CuMnF6 (P42nm)

The starting structure is that of LiFeF6 (P42nm), with Fe replaced by Mn, and Li replaced by Cu.

VASP relaxed the atoms and the lattice in PBE+U, with PBE PAW potentials (F, Mn_pv, Cu), a 520 eV cutoff, Gaussian smearing of 0.05 eV, U = 3.9 eV on Mn d and 5×5×3 k-points along the computed cell's own vectors. r2SCAN was run once at that geometry, with no U, from the same starting spins. The spins are collinear and spin–orbit coupling is left out, so no moment has an orbital part. An atom's moment is the part within a sphere round it, so the atoms' moments needn't add up to the cell's. In a test, such moments on V to Ni lay typically 0.2 to 0.4 μB from measured ordered moments. In a test, a search of spin orders like the one below ended with antiparallel spins for three in four known antiferromagnets, and with parallel ones for seven in eight ferromagnets.

Computing times, on virtual CPUs of a shared server
Method | k-points | Work | Runs | Total CPU time
PBE+U (VASP) | 5×5×3 | 1 cell of 16 atoms, relaxed | 12 | 2.5 h
r2SCAN (VASP) | 5×5×3 | 1 cell of 16 atoms, fixed geometry | 1 | 53 min
A total includes any relaxation, mostly from another method's geometry, and further runs for band edges, spin states, other properties or references, whose cells and meshes can differ.

In a metal, r2SCAN tends to overstate moments. The PBE+U formation energy is against the pure elements, each relaxed by the same method but with no U on Mn. It includes the fitted corrections of Wang et al. (2021) that the Materials Project uses: −0.462 eV for each F and −1.668 eV for each Mn. In a test on known compounds, such values lay typically 0.05 eV per atom from measured enthalpies, and over 0.18 in one case of ten. It doesn't show whether the crystal is stable against other compounds.

Net spin moment of the 16-atom cell: PBE+U gives 4.00 μB, r2SCAN gives 4.00 μB
Formation energy: PBE+U gives −2.232 eV/atom
Volume: PBE+U gives 12.43 Å³ per atom

In PBE+U the state given has antiparallel spins that don't cancel, and no gap or one of under 0.1 eV. Its spins started with sizes of 5 μB on Mn and 1 μB on Cu. The crystal was first relaxed from a start with parallel spins, and two other patterns of signs were then tried at that geometry. The lower lay 26 meV per atom of Cu or Mn below the first state, so it was relaxed in its turn and is the one given. The first had parallel spins, with a net moment of 8.00 μB for this cell. An order that wasn't tried may lie lower. The relaxation kept the symmetry of the atoms and their starting spins. Any distortions of under 0.02 Å were then averaged out.

The crystal is tetragonal (P42nm). Its 16-atom cell in JSON:
{"lattice_angstrom": [[4.7668, 0.0, 0.0], [0.0, 4.7668, 0.0], [0.0, 0.0, 8.7553]], "species": ["F", "F", "F", "F", "F", "F", "F", "F", "F", "F", "F", "F", "Mn", "Mn", "Cu", "Cu"], "fractional": [[0.2213, 0.7787, 0.1592], [0.7787, 0.2213, 0.1592], [0.2787, 0.2787, 0.6592], [0.7213, 0.7213, 0.6592], [0.819, 0.181, 0.8229], [0.181, 0.819, 0.8229], [0.681, 0.681, 0.3229], [0.319, 0.319, 0.3229], [0.2004, 0.7996, 0.5149], [0.7996, 0.2004, 0.5149], [0.2996, 0.2996, 0.0149], [0.7004, 0.7004, 0.0149], [0.5, 0.5, 0.1615], [0.0, 0.0, 0.6615], [0.5, 0.5, 0.5112], [0.0, 0.0, 0.0112]]}

Spin moments in μB, in the same order of atoms:
PBE+U: −0.07 −0.07 −0.07 −0.07 −0.08 −0.08 −0.08 −0.08 −0.06 −0.06 −0.06 −0.06 3.21 3.21 −0.82 −0.82
r2SCAN: −0.04 −0.04 −0.04 −0.04 −0.05 −0.05 −0.05 −0.05 −0.02 −0.02 −0.02 −0.02 3.02 3.02 −0.86 −0.86